Relaxed structures: GaN

In GaN, one N atom in 18 was replaced by O, P or S. All runs used one cell of 36 atoms, in which the atoms and the lattice relaxed.

S substituting for N in GaN (P63mc), 1 in 18, relaxed in PBE (Quantum ESPRESSO):
{"group": "R3m", "cell": {"a": 9.794, "c": 16.008}, "sites": [["Ga", "3a", 0, 0, 0.0554], ["Ga", "3a", 0, 0, 0.3892], ["Ga", "3a", 0, 0, 0.7436], ["Ga", "9b", 0.2065, 0.413, 0.2154], ["Ga", "9b", 0.221, 0.4421, 0.5579], ["Ga", "9b", 0.2215, 0.1107, 0.2218], ["Ga", "18c", 0.0006, 0.3325, 0.7216], ["N", "3a", 0, 0, 0.2637], ["N", "3a", 0, 0, 0.9297], ["N", "9b", 0.2203, 0.4405, 0.4334], ["N", "9b", 0.2208, 0.4416, 0.0944], ["N", "9b", 0.222, 0.444, 0.7629], ["N", "18c", 0.0034, 0.3341, 0.9305], ["S", "3a", 0, 0, 0.5986]]}
